Crystal record: Sm6IrO12 (R-3)

Sm6IrO12 was built from La6IrO12 (R-3) by replacing La by Sm.

Method
The geometry is from PBEsol (our DFT code, 420 eV cutoff) under symmetry constraints. Single-point runs followed with the hybrid r2SCAN0 (our DFT code). Values from the machine-learned potential SevenNet-0 follow a separate relaxation.

Computing times, on virtual CPUs of a shared AMD EPYC server
Method | k-points | One run
PBEsol (our DFT code) | 5×5×5 | 53 s on 12 CPUs
mBEEF (VASP) | 5×5×5 | not given
r2SCAN (our DFT code) | 5×5×5 | 84 s on 12 CPUs
r2SCAN0 (our DFT code) | 3×3×3 | 16 min on 6 CPUs
SevenNet-0 | n/a | under 1 s on 1 CPU
One run is the wall time to compute the 19-atom cell from scratch, at fixed geometry with those k-points, plus any analysis of its bands, orbitals and charges, which differs between methods.

PBEsol often misses the gap of magnetic compounds like this one. PBEsol: Without U the 4f levels lie too near the Fermi level. r2SCAN0: An open 4f shell can settle in one of several states, which need not be the lowest. r2SCAN0 is a global hybrid on r2SCAN. The spins were started parallel, and another order may lie lower.

Structure
{"space_group": "R-3 (No. 148, hexagonal axes)", "abc_angstrom": [9.833, 9.833, 9.376], "angles": [90, 90, 120], "sites": [["O", "18f", 0.1069, 0.6311, 0.0695], ["O", "18f", 0.1914, 0.0451, 0.1072], ["Sm", "18f", 0.1248, 0.4098, 0.0137], ["Ir", "3a", 0, 0, 0]]}

Sm has 7 O at 2.21 to 2.53 Å; Ir has 6 O at 1.98 Å.

Properties
Property | Method and value
Formation energy (eV/atom) | SevenNet-0 gives −2.921
Spin moment per atom (μB) | r2SCAN0 gives 1.63
Volume per atom (Å³) | SevenNet-0 gives 14.83
Bulk modulus (GPa) | SevenNet-0 gives 121

The hybrid HSE06 in our DFT code has no result, as its electronic state failed the program's own checks.

Stability
At 0 K, SevenNet-0 finds no imaginary vibration at the zone centre.